Co2Cu5 (R-3m)

The starting structure is that of Cu (Fm-3m), with 2/7 of the Cu replaced by Co in one ordered arrangement.

Method
VASP relaxed the cell in PBEsol, with PBE PAW potentials (Co, Cu), a 500 eV cutoff, Gaussian smearing of 0.1 eV. A copy was also relaxed with the machine-learned potential PET-OMat-S, r2SCAN (VASP) and optPBE-vdW (VASP).

Computing times, on virtual CPUs of a shared AMD EPYC server
Method | k-points | One run
PBEsol (VASP) | 17×17×17 | not given
optPBE-vdW (VASP) | 17×17×17 | not given
r2SCAN (VASP) | 17×17×17 | not given
PET-OMat-S | n/a | under 1 s on 1 CPU
PBEsol+DMFT (w2dynamics) | 16×16×16 | 8.2 min on 16 CPUs
One run is the wall time to compute the 7-atom cell from scratch, at fixed geometry with those k-points, plus any analysis of its bands, orbitals and charges, which differs between methods. DMFT's k-points and times are for primitive cells, which can have fewer atoms, and one run covers its bands and all the iterations of its loop.

optPBE-vdW is a nonlocal van der Waals functional whose exchange was fitted to molecular dimers. The density of states is a broadened average over interpolated bands, and can be 20% or more from the value at the Fermi level itself. The spins were started parallel, and another order may lie lower.

Structure
data_Co2Cu5
_symmetry_space_group_name_H-M 'R-3m'
_symmetry_Int_Tables_number 166
_cell_length_a 2.493
_cell_length_b 2.493
_cell_length_c 43.143
_cell_angle_alpha 90
_cell_angle_beta 90
_cell_angle_gamma 120
loop_
_atom_site_label
_atom_site_fract_x
_atom_site_fract_y
_atom_site_fract_z
Co1 0 0 0.3553
Cu1 0 0 0.0702
Cu2 0 0 0.2149
Cu3 0 0 0.5

Properties
Formation energy (eV/atom): PBEsol gives 0.034, PET-OMat-S gives 0.036, r2SCAN gives 0.032, optPBE-vdW gives 0.035
Spin moment per atom (μB): PBEsol gives 0.45, r2SCAN gives 0.51, optPBE-vdW gives 0.45
Volume per atom (Å³): PBEsol gives 11.06, PET-OMat-S gives 11.51, r2SCAN gives 11.26, optPBE-vdW gives 11.78
Bulk modulus (GPa): PET-OMat-S gives 156
Density of states at E_F (states/eV per atom): PBEsol gives 0.48, r2SCAN gives 0.40, optPBE-vdW gives 0.49

It has no band gap in PBEsol, and the states at the Fermi level are mainly Co d and Cu d. Dynamical mean-field theory (PBEsol+DMFT in w2dynamics; U = 7.3 eV and J = 0.88 eV on Co d) describes the paramagnet at 600 K. Such results depend on U and J. The paramagnet is a Fermi liquid. It has a mass enhancement of 2.0 and unscreened d moments of up to 0.8 μB.

Stability
At 0 K, PET-OMat-S finds no imaginary vibration at the zone centre. In PBEsol it is unstable against its elements.